Zn2V2CrO8 (Cmce)

The starting structure is that of Mg2CoV2O8 (Cmce), with Co replaced by Cr, and Mg replaced by Zn.

VASP relaxed the atoms and the lattice in PBE+U, with PBE PAW potentials (O, V_pv, Cr_pv, Zn), a 520 eV cutoff, Gaussian smearing of 0.05 eV, U = 3.25 eV on V d, U = 3.7 eV on Cr d and 4×4×3 k-points along the computed cell's own vectors. r2SCAN was run once at that geometry, with no U, from the same starting spins. Its potential for Cr has the 3p shell in the core. The spins are collinear and spin–orbit coupling is left out, so no moment has an orbital part. An atom's moment is the part within a sphere round it, so the atoms' moments needn't add up to the cell's. In a test, such moments on V to Ni lay typically 0.2 to 0.4 μB from measured ordered moments. In a test, a search of spin orders like the one below ended with antiparallel spins for three in four known antiferromagnets, and with parallel ones for seven in eight ferromagnets.

Computing times, on virtual CPUs of a shared Intel Xeon server
Method | k-points | Work | Runs | Total CPU time
PBE+U (VASP) | 4×4×3 | 1 cell of 26 atoms, relaxed | 6 | 5.5 h
r2SCAN (VASP) | 4×4×3 | 1 cell of 26 atoms, fixed geometry | 1 | 74 min
A total includes any relaxation, mostly from another method's geometry, and further runs for band edges, spin states, other properties or references, whose cells and meshes can differ.

A machine-learned potential finds that the relaxed structure, once disturbed, distorts and gains about 15 meV per atom or more. In a metal, r2SCAN tends to overstate moments. The PBE+U formation energy is against the pure elements, each relaxed by the same method but with no U on V or Cr. It includes the fitted corrections of Wang et al. (2021) that the Materials Project uses: −0.687 eV for each O, −1.700 eV for each V and −1.999 eV for each Cr. In a test on known compounds, such values lay typically 0.05 eV per atom from measured enthalpies, and over 0.18 in one case of ten. It doesn't show whether the crystal is stable against other compounds.

The crystal is orthorhombic, Cmce (No. 64), with a = 6.004 Å, b = 11.834 Å, c = 8.456 Å. These and the sites are of the conventional cell, and the computed one has 26 atoms.

Element | Site | Position | Spin moment in PBE+U (μB) | Spin moment in r2SCAN (μB)
O | 16g | 0.2577, 0.3865, 0.0005 | −0.06 | −0.05
O | 8f | 0, 0.2471, 0.2290 | −0.04 | −0.03
O | 8f | 0, 0.4988, 0.2392 | −0.05 | −0.03
V | 8f | 0, 0.1209, 0.1205 | 0.62 | 0.54
Cr | 4b | 0, 0, 1/2 | 3.06 | 3.05
Zn | 8e | 1/4, 0.3625, 1/4 | 0.00 | 0.01

Net spin moment of the 26-atom cell: PBE+U gives 8.00 μB, r2SCAN gives 8.00 μB
Formation energy: PBE+U gives −2.126 eV/atom
Volume: PBE+U gives 11.56 Å³ per atom

In PBE+U the state given has parallel spins, and no gap or one of under 0.1 eV. Its spins started with sizes of 3 μB on V and 4 μB on Cr. The crystal was first relaxed from a start with parallel spins, and two other patterns of signs were then tried at that geometry. The first state is the one given. The nearest other had antiparallel spins that don't cancel, with a net moment of 4.00 μB for this cell, and lay 44 meV per atom of Cr or V above it. An order that wasn't tried may lie lower. The relaxation kept the symmetry of the atoms and their starting spins. Any distortions of under 0.02 Å were then averaged out.